Relaxed structures: CuCo3Al2

In CuCo3Al2, a fraction x of the Cu atoms was replaced by Ni. Every composition used one cell of 12 atoms with 2 of these sites, and the atoms and the lattice relaxed.

CuCo3Al2 (P4/mmm), spin-polarized, relaxed in r2SCAN (doubtful):
{"group": "P4/mmm", "cell": {"a": 2.857, "c": 8.318}, "sites": [["Al", "2g", 0, 0, 0.3305], ["Co", "1d", 0.5, 0.5, 0.5], ["Co", "2h", 0.5, 0.5, 0.1643], ["Cu", "1a", 0, 0, 0]]}

CuNiCo6Al4 (I4/mmm), spin-polarized, relaxed in r2SCAN (doubtful):
{"group": "I4/mmm", "cell": {"a": 3.953, "c": 17.39}, "sites": [["Al", "4e", 0, 0, 0.1668], ["Al", "4e", 0, 0, 0.3331], ["Co", "4d", 0, 0.5, 0.25], ["Co", "8g", 0, 0.5, 0.0816], ["Cu", "2b", 0, 0, 0.5], ["Ni", "2a", 0, 0, 0]]}

NiCo3Al2 (P4/mmm), spin-polarized, relaxed in r2SCAN (doubtful):
{"group": "P4/mmm", "cell": {"a": 2.859, "c": 8.274}, "sites": [["Al", "2g", 0, 0, 0.3308], ["Co", "1d", 0.5, 0.5, 0.5], ["Co", "2h", 0.5, 0.5, 0.1588], ["Ni", "1a", 0, 0, 0]]}

NiCo3Al2 (P4/mmm), spin-polarized, relaxed in HSE06 (doubtful):
{"group": "P4/mmm", "cell": {"a": 2.891, "c": 8.64}, "sites": [["Al", "2g", 0, 0, 0.3414], ["Co", "1d", 0.5, 0.5, 0.5], ["Co", "2h", 0.5, 0.5, 0.1623], ["Ni", "1a", 0, 0, 0]]}
